Relaxed structures: Cu

The outermost plane of Cu on both faces of a (001) film of Cu was replaced by Al, Co or Pd. The film has 6 atoms in its cell. They relaxed, at the in-plane lattice that an earlier step gave it.

A (001) film of Cu, about 11 Å thick, with Al for the outermost Cu, relaxed in PBE (VASP):
6
Lattice="2.5686 0 0 0 2.5686 0 0 0 22.002" pbc="T T F"
Al 1.284 1.284 6.309
Cu 0 0 8.251
Cu 1.284 1.284 10.095
Cu 0 0 11.907
Cu 1.284 1.284 13.751
Al 0 0 15.693

A (001) film of Cu, about 11 Å thick, with Co for the outermost Cu, spin-polarized, relaxed in PBE (VASP):
6
Lattice="2.5686 0 0 0 2.5686 0 0 0 22.002" pbc="T T F"
Co 1.284 1.284 6.495
Cu 0 0 8.258
Cu 1.284 1.284 10.092
Cu 0 0 11.91
Cu 1.284 1.284 13.744
Co 0 0 15.507
